Relaxed structures: BaCaAu2Si2

A uniaxial stress strained BaCaAu2Si2 along [001]. Positive strain is tensile. Indices refer to the conventional cell of the ordered crystal (Pmm2). On the hexagonal axes of the simpler crystal in which Ca and Ba aren't told apart, [001] is of the type <10-10>. The atoms and the rest of the lattice relaxed, so that the only stress is the imposed one.

BaCaAu2Si2 (Pmm2), -1.5% uniaxial strain along [001], relaxed in PBEsol (VASP):
{"group": "Pmm2", "cell": {"a": 4.258, "b": 4.645, "c": 7.327}, "sites": [["Au", "1b", 0, 0.5, 0.6729], ["Au", "1d", 0.5, 0.5, 0.1614], ["Ba", "1c", 0.5, 0, 0.4986], ["Ca", "1a", 0, 0, 0.0049], ["Si", "1b", 0, 0.5, 0.3246], ["Si", "1d", 0.5, 0.5, 0.8376]]}

BaCaAu2Si2 (Pmm2), -3% uniaxial strain along [001], relaxed in PBEsol (VASP):
{"group": "Pmm2", "cell": {"a": 4.285, "b": 4.674, "c": 7.215}, "sites": [["Au", "1b", 0, 0.5, 0.6739], ["Au", "1d", 0.5, 0.5, 0.163], ["Ba", "1c", 0.5, 0, 0.4983], ["Ca", "1a", 0, 0, 0.005], ["Si", "1b", 0, 0.5, 0.3242], ["Si", "1d", 0.5, 0.5, 0.8356]]}

BaCaAu2Si2 (Pmm2), -4.5% uniaxial strain along [001], relaxed in PBEsol (VASP):
{"group": "Pmm2", "cell": {"a": 4.317, "b": 4.703, "c": 7.103}, "sites": [["Au", "1b", 0, 0.5, 0.6753], ["Au", "1d", 0.5, 0.5, 0.1647], ["Ba", "1c", 0.5, 0, 0.498], ["Ca", "1a", 0, 0, 0.0049], ["Si", "1b", 0, 0.5, 0.3236], ["Si", "1d", 0.5, 0.5, 0.8335]]}

BaCaAu2Si2 (Pmm2), -4.5% uniaxial strain along [001], other dimensions held, relaxed in PBEsol (VASP):
{"group": "Pmm2", "cell": {"a": 4.237, "b": 4.616, "c": 7.103}, "sites": [["Au", "1b", 0, 0.5, 0.6739], ["Au", "1d", 0.5, 0.5, 0.1637], ["Ba", "1c", 0.5, 0, 0.4986], ["Ca", "1a", 0, 0, 0.0043], ["Si", "1b", 0, 0.5, 0.3244], ["Si", "1d", 0.5, 0.5, 0.8351]]}
